Relaxed structures: TaSi3C4

In TaSi3C4 at 6 GPa, every Ta atom was replaced by Nb or Mo. Each began in the structure of TaSi3C4, and the atoms and the lattice relaxed at 6 GPa within its symmetry.

TaSi3C4 (Amm2), at 6 GPa, relaxed in BEEF-vdW (VASP):
{"group": "Amm2", "cell": {"a": 3.126, "b": 6.377, "c": 8.978}, "sites": [["C", "2a", 0, 0, 0.4849], ["C", "2a", 0, 0, 0], ["C", "4e", 0.5, 0.2321, 0.2573], ["Si", "2b", 0.5, 0, 0.1262], ["Si", "4d", 0, 0.2469, 0.8726], ["Ta", "2b", 0.5, 0, 0.6291]]}

NbSi3C4 (Amm2), at 6 GPa, relaxed in r2SCAN (VASP):
{"group": "Amm2", "cell": {"a": 3.111, "b": 6.356, "c": 8.96}, "sites": [["C", "2a", 0, 0, 0.484], ["C", "2a", 0, 0, 0.9999], ["C", "4e", 0.5, 0.2325, 0.2574], ["Nb", "2b", 0.5, 0, 0.6287], ["Si", "2b", 0.5, 0, 0.1263], ["Si", "4d", 0, 0.248, 0.8731]]}

NbSi3C4 (Amm2), at 6 GPa, relaxed in PBEsol (VASP):
{"group": "Amm2", "cell": {"a": 3.103, "b": 6.342, "c": 8.948}, "sites": [["C", "2a", 0, 0, 0.0002], ["C", "2a", 0, 0, 0.4841], ["C", "4e", 0.5, 0.2335, 0.2572], ["Nb", "2b", 0.5, 0, 0.6281], ["Si", "2b", 0.5, 0, 0.1263], ["Si", "4d", 0, 0.2465, 0.8735]]}

NbSi3C4 (Amm2), at 6 GPa, relaxed in BEEF-vdW (VASP):
{"group": "Amm2", "cell": {"a": 3.115, "b": 6.375, "c": 8.993}, "sites": [["C", "2a", 0, 0, 0.4841], ["C", "2a", 0, 0, 0.9997], ["C", "4e", 0.5, 0.2322, 0.2572], ["Nb", "2b", 0.5, 0, 0.6293], ["Si", "2b", 0.5, 0, 0.126], ["Si", "4d", 0, 0.2479, 0.8732]]}

MoSi3C4 (Amm2), at 6 GPa, relaxed in r2SCAN (VASP):
{"group": "Amm2", "cell": {"a": 3.037, "b": 6.307, "c": 9.027}, "sites": [["C", "2a", 0, 0, 0.4886], ["C", "2a", 0, 0, 0.9938], ["C", "4e", 0.5, 0.2286, 0.2542], ["Mo", "2b", 0.5, 0, 0.6421], ["Si", "2b", 0.5, 0, 0.1201], ["Si", "4d", 0, 0.2445, 0.3734]]}

MoSi3C4 (Amm2), at 6 GPa, relaxed in PBEsol (VASP):
{"group": "Amm2", "cell": {"a": 3.048, "b": 6.287, "c": 8.988}, "sites": [["C", "2a", 0, 0, 0.4891], ["C", "2a", 0, 0, 0.9967], ["C", "4e", 0.5, 0.2328, 0.2546], ["Mo", "2b", 0.5, 0, 0.635], ["Si", "2b", 0.5, 0, 0.1224], ["Si", "4d", 0, 0.2497, 0.8738]]}

MoSi3C4 (Amm2), at 6 GPa, relaxed in BEEF-vdW (VASP):
{"group": "Amm2", "cell": {"a": 3.049, "b": 6.324, "c": 9.056}, "sites": [["C", "2a", 0, 0, 0.4883], ["C", "2a", 0, 0, 0.9945], ["C", "4e", 0.5, 0.2292, 0.2544], ["Mo", "2b", 0.5, 0, 0.6409], ["Si", "2b", 0.5, 0, 0.1205], ["Si", "4d", 0, 0.2458, 0.3735]]}
